Relaxed structures: V6TeSe

Hydrostatic pressure was applied to V6TeSe. The atoms and the lattice relaxed at each pressure.

V6TeSe (P3), at 3 GPa, relaxed in r2SCAN (VASP):
{"group": "P3", "cell": {"a": 6.752, "c": 8.265}, "sites": [["Se", "1a", 0, 0, 0.0068], ["Se", "1c", "2/3", "1/3", 0.3308], ["Se", "1c", "2/3", "1/3", 0.8345], ["Te", "1a", 0, 0, 0.5071], ["Te", "1b", "1/3", "2/3", 0.1633], ["Te", "1b", "1/3", "2/3", 0.6679], ["V", "3d", 0.0727, 0.6667, 0.9177], ["V", "3d", 0.0761, 0.4149, 0.4144], ["V", "3d", 0.2516, 0.2482, 0.2511], ["V", "3d", 0.2535, 0.0059, 0.7604], ["V", "3d", 0.4191, 0.0898, 0.0826], ["V", "3d", 0.4264, 0.3335, 0.5848]]}

V6TeSe (P3), at 3 GPa, relaxed in PBEsol (VASP):
{"group": "P3", "cell": {"a": 6.702, "c": 8.202}, "sites": [["Se", "1a", 0, 0, 0.0063], ["Se", "1c", "2/3", "1/3", 0.3312], ["Se", "1c", "2/3", "1/3", 0.8349], ["Te", "1a", 0, 0, 0.5066], ["Te", "1b", "1/3", "2/3", 0.1637], ["Te", "1b", "1/3", "2/3", 0.6679], ["V", "3d", 0.0726, 0.6666, 0.9179], ["V", "3d", 0.0758, 0.4145, 0.4146], ["V", "3d", 0.2517, 0.2481, 0.2506], ["V", "3d", 0.2536, 0.0059, 0.7601], ["V", "3d", 0.4193, 0.0901, 0.0827], ["V", "3d", 0.4264, 0.3335, 0.585]]}

V6TeSe (P3), at 6 GPa, relaxed in r2SCAN (VASP):
{"group": "P3", "cell": {"a": 6.721, "c": 8.226}, "sites": [["Se", "1a", 0, 0, 0.0068], ["Se", "1c", "2/3", "1/3", 0.3309], ["Se", "1c", "2/3", "1/3", 0.8346], ["Te", "1a", 0, 0, 0.5071], ["Te", "1b", "1/3", "2/3", 0.1633], ["Te", "1b", "1/3", "2/3", 0.6679], ["V", "3d", 0.0727, 0.6666, 0.9177], ["V", "3d", 0.0762, 0.4149, 0.4144], ["V", "3d", 0.2517, 0.2482, 0.251], ["V", "3d", 0.2535, 0.0059, 0.7604], ["V", "3d", 0.419, 0.0898, 0.0826], ["V", "3d", 0.4263, 0.3335, 0.5848]]}

V6TeSe (P3), at 6 GPa, relaxed in PBEsol (VASP):
{"group": "P3", "cell": {"a": 6.671, "c": 8.165}, "sites": [["Se", "1a", 0, 0, 0.0063], ["Se", "1c", "2/3", "1/3", 0.3312], ["Se", "1c", "2/3", "1/3", 0.8349], ["Te", "1a", 0, 0, 0.5066], ["Te", "1b", "1/3", "2/3", 0.1637], ["Te", "1b", "1/3", "2/3", 0.6679], ["V", "3d", 0.0726, 0.6666, 0.9179], ["V", "3d", 0.0758, 0.4146, 0.4146], ["V", "3d", 0.2517, 0.2481, 0.2506], ["V", "3d", 0.2536, 0.0059, 0.7601], ["V", "3d", 0.4193, 0.09, 0.0827], ["V", "3d", 0.4264, 0.3335, 0.585]]}

V6TeSe (P3), at 12 GPa, relaxed in r2SCAN (VASP):
{"group": "P3", "cell": {"a": 6.663, "c": 8.155}, "sites": [["Se", "1a", 0, 0, 0.0068], ["Se", "1c", "2/3", "1/3", 0.3308], ["Se", "1c", "2/3", "1/3", 0.8347], ["Te", "1a", 0, 0, 0.507], ["Te", "1b", "1/3", "2/3", 0.1633], ["Te", "1b", "1/3", "2/3", 0.6679], ["V", "3d", 0.0727, 0.6665, 0.9177], ["V", "3d", 0.0763, 0.4149, 0.4144], ["V", "3d", 0.2518, 0.2482, 0.2511], ["V", "3d", 0.2535, 0.0059, 0.7603], ["V", "3d", 0.4189, 0.0898, 0.0825], ["V", "3d", 0.4263, 0.3335, 0.5848]]}

V6TeSe (P3), at 12 GPa, relaxed in PBEsol (VASP):
{"group": "P3", "cell": {"a": 6.615, "c": 8.096}, "sites": [["Se", "1a", 0, 0, 0.0063], ["Se", "1c", "2/3", "1/3", 0.3312], ["Se", "1c", "2/3", "1/3", 0.8349], ["Te", "1a", 0, 0, 0.5066], ["Te", "1b", "1/3", "2/3", 0.1637], ["Te", "1b", "1/3", "2/3", 0.668], ["V", "3d", 0.0727, 0.6666, 0.9179], ["V", "3d", 0.0758, 0.4146, 0.4147], ["V", "3d", 0.2518, 0.2481, 0.2505], ["V", "3d", 0.2536, 0.0059, 0.7601], ["V", "3d", 0.4191, 0.09, 0.0827], ["V", "3d", 0.4263, 0.3335, 0.585]]}
